Relaxed structures: Ni2Zn2Ge

The outermost plane of Ni on both faces of a (10-10) film of Ni2Zn2Ge was replaced by Co, Pd or Pt. The film has 20 atoms in its cell. They relaxed, at the in-plane lattice that an earlier step gave it.

A (10-10) film of Ni2Zn2Ge, about 14 Å thick (on the ordered crystal's own axes), relaxed in PBEsol:
20
Lattice="3.933 0 0 0 4.9709 0 0 0 25.4996" pbc="T T F"
Ni 0 0.699 6.605
Zn 0 3.1 6.644
Ge 1.966 0.208 7.576
Ni 0 4.34 8.752
Zn 0 1.866 8.915
Ni 1.966 0.645 9.896
Zn 1.966 3.137 9.906
Ge 0 4.935 11.049
Zn 1.966 1.87 12.168
Ni 1.966 4.337 12.18
Ni 0 0.634 13.32
Zn 0 3.101 13.331
Ge 1.966 0.036 14.451
Zn 0 1.834 15.594
Ni 0 4.326 15.603
Zn 1.966 3.105 16.584
Ni 1.966 0.631 16.748
Ge 0 4.763 17.923
Zn 1.966 1.871 18.856
Ni 1.966 4.272 18.895

A (10-10) film of Ni2Zn2Ge, about 14 Å thick (on the ordered crystal's own axes), relaxed in r2SCAN:
20
Lattice="3.933 0 0 0 4.9709 0 0 0 25.4996" pbc="T T F"
Ni 0 0.695 6.572
Zn 0 3.099 6.61
Ge 1.966 0.213 7.552
Ni 0 4.338 8.73
Zn 0 1.865 8.887
Ni 1.966 0.65 9.878
Zn 1.966 3.141 9.896
Ge 0 4.939 11.039
Zn 1.966 1.867 12.165
Ni 1.966 4.338 12.175
Ni 0 0.633 13.324
Zn 0 3.104 13.335
Ge 1.966 0.032 14.461
Zn 0 1.83 15.603
Ni 0 4.321 15.621
Zn 1.966 3.106 16.612
Ni 1.966 0.633 16.77
Ge 0 4.758 17.947
Zn 1.966 1.872 18.889
Ni 1.966 4.276 18.928

A (10-10) film of Ni2Zn2Ge, about 14 Å thick (on the ordered crystal's own axes), with Co for the outermost Ni, spin-polarized, relaxed in PBEsol:
20
Lattice="3.933 0 0 0 4.9709 0 0 0 25.2913" pbc="T T F"
Co 0 0.681 6.511
Zn 0 3.104 6.511
Ge 1.966 0.207 7.454
Ni 0 4.353 8.651
Zn 0 1.87 8.778
Ni 1.966 0.645 9.799
Zn 1.966 3.137 9.803
Ge 0 4.917 10.945
Zn 1.966 1.867 12.066
Ni 1.966 4.336 12.089
Ni 0 0.635 13.202
Zn 0 3.104 13.225
Ge 1.966 0.054 14.347
Zn 0 1.834 15.488
Ni 0 4.326 15.492
Zn 1.966 3.101 16.514
Ni 1.966 0.618 16.641
Ge 0 4.764 17.837
Zn 1.966 1.867 18.781
Co 1.966 4.29 18.78

A (10-10) film of Ni2Zn2Ge, about 14 Å thick (on the ordered crystal's own axes), with Co for the outermost Ni, spin-polarized, relaxed in r2SCAN (doubtful):
20
Lattice="3.933 0 0 0 4.9709 0 0 0 25.2913" pbc="T T F"
Co 0 0.66 6.459
Zn 0 3.068 6.49
Ge 1.966 0.149 7.441
Ni 0 4.346 8.625
Zn 0 1.876 8.806
Ni 1.966 0.659 9.772
Zn 1.966 3.15 9.798
Ge 0 4.942 10.937
Zn 1.966 1.868 12.061
Ni 1.966 4.343 12.075
Ni 0 0.628 13.217
Zn 0 3.103 13.23
Ge 1.966 0.029 14.354
Zn 0 1.821 15.493
Ni 0 4.312 15.519
Zn 1.966 3.095 16.486
Ni 1.966 0.625 16.666
Ge 0 4.822 17.85
Zn 1.966 1.903 18.801
Co 1.966 4.31 18.832

A (10-10) film of Ni2Zn2Ge, about 14 Å thick (on the ordered crystal's own axes), with Pd for the outermost Ni, relaxed in PBEsol:
20
Lattice="3.933 0 0 0 4.9709 0 0 0 25.2913" pbc="T T F"
Pd 0 0.686 6.262
Zn 0 3.12 6.52
Ge 1.966 0.152 7.513
Ni 0 4.325 8.656
Zn 0 1.862 8.806
Ni 1.966 0.645 9.793
Zn 1.966 3.128 9.799
Ge 0 4.95 10.947
Zn 1.966 1.87 12.07
Ni 1.966 4.336 12.07
Ni 0 0.634 13.222
Zn 0 3.101 13.222
Ge 1.966 0.021 14.344
Zn 0 1.842 15.492
Ni 0 4.326 15.498
Zn 1.966 3.109 16.485
Ni 1.966 0.646 16.635
Ge 0 4.819 17.778
Zn 1.966 1.851 18.771
Pd 1.966 4.285 19.03

A (10-10) film of Ni2Zn2Ge, about 14 Å thick (on the ordered crystal's own axes), with Pd for the outermost Ni, relaxed in r2SCAN:
20
Lattice="3.933 0 0 0 4.9709 0 0 0 25.2913" pbc="T T F"
Pd 0 0.681 6.217
Zn 0 3.116 6.494
Ge 1.966 0.152 7.491
Ni 0 4.32 8.634
Zn 0 1.858 8.787
Ni 1.966 0.647 9.774
Zn 1.966 3.131 9.789
Ge 0 4.953 10.937
Zn 1.966 1.867 12.065
Ni 1.966 4.337 12.065
Ni 0 0.634 13.226
Zn 0 3.103 13.226
Ge 1.966 0.018 14.354
Zn 0 1.84 15.503
Ni 0 4.324 15.517
Zn 1.966 3.113 16.505
Ni 1.966 0.651 16.657
Ge 0 4.819 17.8
Zn 1.966 1.855 18.798
Pd 1.966 4.29 19.075

A (10-10) film of Ni2Zn2Ge, about 14 Å thick (on the ordered crystal's own axes), with Pt for the outermost Ni, relaxed in PBEsol:
20
Lattice="3.933 0 0 0 4.9709 0 0 0 25.2913" pbc="T T F"
Pt 0 0.751 6.326
Zn 0 3.181 6.408
Ge 1.966 0.139 7.512
Ni 0 4.314 8.674
Zn 0 1.879 8.792
Ni 1.966 0.651 9.784
Zn 1.966 3.129 9.814
Ge 0 0.001 10.947
Zn 1.966 1.869 12.08
Ni 1.966 4.342 12.068
Ni 0 0.629 13.223
Zn 0 3.102 13.211
Ge 1.966 4.97 14.344
Zn 0 1.842 15.477
Ni 0 4.319 15.507
Zn 1.966 3.092 16.499
Ni 1.966 0.657 16.618
Ge 0 4.832 17.78
Zn 1.966 1.789 18.883
Pt 1.966 4.219 18.965

A (10-10) film of Ni2Zn2Ge, about 14 Å thick (on the ordered crystal's own axes), with Pt for the outermost Ni, relaxed in r2SCAN:
20
Lattice="3.933 0 0 0 4.9709 0 0 0 25.2913" pbc="T T F"
Pt 0 0.744 6.292
Zn 0 3.175 6.377
Ge 1.966 0.148 7.489
Ni 0 4.31 8.654
Zn 0 1.878 8.777
Ni 1.966 0.655 9.766
Zn 1.966 3.134 9.804
Ge 0 0.002 10.939
Zn 1.966 1.866 12.075
Ni 1.966 4.343 12.065
Ni 0 0.628 13.227
Zn 0 3.105 13.216
Ge 1.966 4.969 14.353
Zn 0 1.837 15.488
Ni 0 4.316 15.526
Zn 1.966 3.093 16.515
Ni 1.966 0.661 16.637
Ge 0 4.823 17.802
Zn 1.966 1.796 18.914
Pt 1.966 4.227 18.999
